Relaxed structures: Ag3In

The outermost plane of In on both faces of a (10-10) film of Ag3In was replaced by Sn, Sb or Au. The film has 12 atoms in its cell. They relaxed, at the in-plane lattice that an earlier step gave it.

A (10-10) film of Ag3In, about 8 Å thick, relaxed in PBEsol (VASP):
12
Lattice="3.0094 0 0 0 9.2527 0 0 0 19.9088" pbc="T T F"
Ag 0 2.371 6.937
In 1.505 4.794 7.031
Ag 1.505 0.066 7.541
Ag 0 7.003 8.115
Ag 1.505 2.31 9.328
Ag 0 0 9.954
In 0 4.626 9.954
Ag 1.505 6.943 10.581
Ag 0 2.25 11.794
Ag 1.505 9.187 12.368
In 1.505 4.459 12.878
Ag 0 6.882 12.972

A (10-10) film of Ag3In, about 8 Å thick, with Sn for the outermost In, relaxed in PBEsol (VASP):
12
Lattice="3.0094 0 0 0 9.2527 0 0 0 19.0174" pbc="T T F"
Ag 0 2.37 6.504
Sn 1.505 4.829 6.532
Ag 1.505 0.075 7.104
Ag 0 7.021 7.677
Ag 1.505 2.31 8.884
Ag 0 0 9.509
In 0 4.626 9.509
Ag 1.505 6.942 10.133
Ag 0 2.232 11.34
Ag 1.505 9.178 11.914
Sn 1.505 4.424 12.486
Ag 0 6.883 12.514

A (10-10) film of Ag3In, about 8 Å thick, with Sb for the outermost In, relaxed in PBEsol (VASP):
12
Lattice="3.0094 0 0 0 9.2527 0 0 0 19.0174" pbc="T T F"
Sb 1.505 5.255 6.013
Ag 0 2.94 6.886
Ag 1.505 0.448 7.135
Ag 0 7.247 7.43
Ag 1.505 2.31 9.199
Ag 0 0 9.509
In 0 4.626 9.509
Ag 1.505 6.943 9.819
Ag 0 2.006 11.587
Ag 1.505 8.805 11.882
Ag 0 6.313 12.131
Sb 1.505 3.998 13.004

A (10-10) film of Ag3In, about 8 Å thick, with Au for the outermost In, relaxed in PBEsol (VASP):
12
Lattice="3.0094 0 0 0 9.2527 0 0 0 19.0174" pbc="T T F"
Ag 0 2.381 6.509
Au 1.505 4.696 6.975
Ag 1.505 0.068 7.088
Ag 0 7.001 7.652
Ag 1.505 2.286 8.894
Ag 0 0 9.509
In 0 4.626 9.509
Ag 1.505 6.967 10.124
Ag 0 2.252 11.365
Ag 1.505 9.185 11.93
Au 1.505 4.557 12.042
Ag 0 6.872 12.508
